Relaxed structures: Cu3Al4

In Cu3Al4, one Al atom in 20 (next to 5 Al and 7 Cu) was replaced by B, Ga or Cd. All runs used one cell of 35 atoms, in which the atoms and the lattice relaxed.

B substituting for Al (next to 5 Al and 7 Cu) in Cu3Al4 (C2/m), 1 in 20, relaxed in PBE:
35
Lattice="0.7943 0 -8.0139 4.3276 -7.1033 -0.005 -4.3276 -7.1033 0.005" pbc="T T T"
Cu 0.803 -11.529 -7.99
Cu 0.803 -2.677 -7.99
Al 3.029 -8.514 -6.881
Al 3.029 -5.693 -6.881
Al -1.164 -9.855 -6.844
Al -1.164 -4.352 -6.844
Al 0.122 -7.103 -6.643
Al 1.131 -12.853 -5.644
Al 1.131 -1.353 -5.644
Al 1.138 -9.933 -5.546
Al 1.138 -4.273 -5.546
Cu -0.824 -11.419 -4.698
Cu 3.133 -7.103 -4.714
Cu -0.824 -2.787 -4.698
Cu -0.822 -8.517 -4.628
B 0.86 -7.103 -4.584
Cu -0.822 -5.69 -4.628
Cu -2.752 -7.103 -3.463
Cu 1.574 -11.441 -3.437
Cu 1.574 -2.765 -3.437
Cu 1.568 -8.638 -3.329
Cu 1.568 -5.568 -3.329
Al -0.382 -12.825 -2.503
Al -0.389 -10.017 -2.531
Al -0.38 -7.103 -2.493
Al -0.389 -4.19 -2.531
Al -0.382 -1.381 -2.503
Al 2.001 -10.035 -1.182
Al 1.92 -7.103 -1.156
Al 2.001 -4.171 -1.182
Al -2.359 -8.451 -1.133
Al -2.359 -5.755 -1.133
Cu 0.025 -8.847 -0.231
Cu 0.025 -5.359 -0.231
Cu 4.267 -7.103 -0.034

Ga substituting for Al (next to 5 Al and 7 Cu) in Cu3Al4 (C2/m), 1 in 20, relaxed in PBE:
35
Lattice="0.8089 0 -7.9132 4.3687 -7.185 -0.0085 -4.3687 -7.185 0.0085" pbc="T T T"
Cu 0.812 -11.508 -7.911
Cu -3.559 -7.185 -7.891
Cu 0.812 -2.862 -7.911
Al -1.182 -10.053 -6.752
Al 3.175 -8.628 -6.764
Al 3.175 -5.742 -6.764
Al -1.182 -4.317 -6.752
Al -1.146 -7.185 -6.748
Al 1.173 -12.94 -5.487
Al 1.167 -10.072 -5.473
Ga 1.186 -7.185 -5.474
Al 1.167 -4.298 -5.473
Al 1.173 -1.43 -5.487
Cu -0.816 -11.51 -4.573
Cu -0.823 -8.639 -4.563
Cu 3.579 -7.185 -4.567
Cu -0.823 -5.731 -4.563
Cu -0.816 -2.86 -4.573
Cu 1.611 -11.504 -3.337
Cu 1.617 -8.637 -3.322
Cu -2.745 -7.185 -3.33
Cu 1.617 -5.733 -3.322
Cu 1.611 -2.866 -3.337
Al -0.366 -12.936 -2.428
Al -0.366 -10.063 -2.441
Al -0.364 -7.185 -2.434
Al -0.366 -4.307 -2.441
Al -0.366 -1.434 -2.428
Al 1.995 -10.068 -1.158
Al 1.993 -7.185 -1.154
Al 1.995 -4.302 -1.158
Al -2.378 -8.617 -1.146
Al -2.378 -5.752 -1.146
Cu 0.003 -8.661 -0.061
Cu 0.003 -5.709 -0.061

Cd substituting for Al (next to 5 Al and 7 Cu) in Cu3Al4 (C2/m), 1 in 20, relaxed in PBE:
35
Lattice="0.7987 0 -7.8968 4.3964 -7.2199 0.0006 -4.3964 -7.2199 -0.0006" pbc="T T T"
Cu 0.805 -11.536 -7.89
Cu 0.805 -2.904 -7.89
Al 3.227 -8.69 -6.758
Al 3.227 -5.75 -6.758
Al -1.202 -10.1 -6.737
Al -1.246 -7.22 -6.75
Al -1.202 -4.34 -6.737
Al 1.166 -12.997 -5.458
Al 1.164 -10.146 -5.458
Cd 1.165 -7.22 -5.536
Al 1.164 -4.293 -5.458
Al 1.166 -1.443 -5.458
Cu -0.834 -11.567 -4.56
Cu -0.834 -2.873 -4.56
Cu -0.877 -8.74 -4.544
Cu 3.649 -7.22 -4.532
Cu -0.877 -5.7 -4.544
Cu 1.619 -11.542 -3.312
Cu 1.632 -8.716 -3.281
Cu -2.77 -7.22 -3.322
Cu 1.632 -5.724 -3.281
Cu 1.619 -2.898 -3.312
Al -0.362 -7.22 -2.468
Al -0.367 -12.992 -2.416
Al -0.369 -10.118 -2.425
Al -0.369 -4.322 -2.425
Al -0.367 -1.448 -2.416
Al -2.391 -8.664 -1.158
Al 1.993 -7.22 -1.15
Al -2.391 -5.776 -1.158
Al 2.009 -10.122 -1.141
Al 2.009 -4.318 -1.141
Cu -0.003 -8.715 -0.1
Cu -0.003 -5.724 -0.1
Cu 4.386 -7.22 -0.015
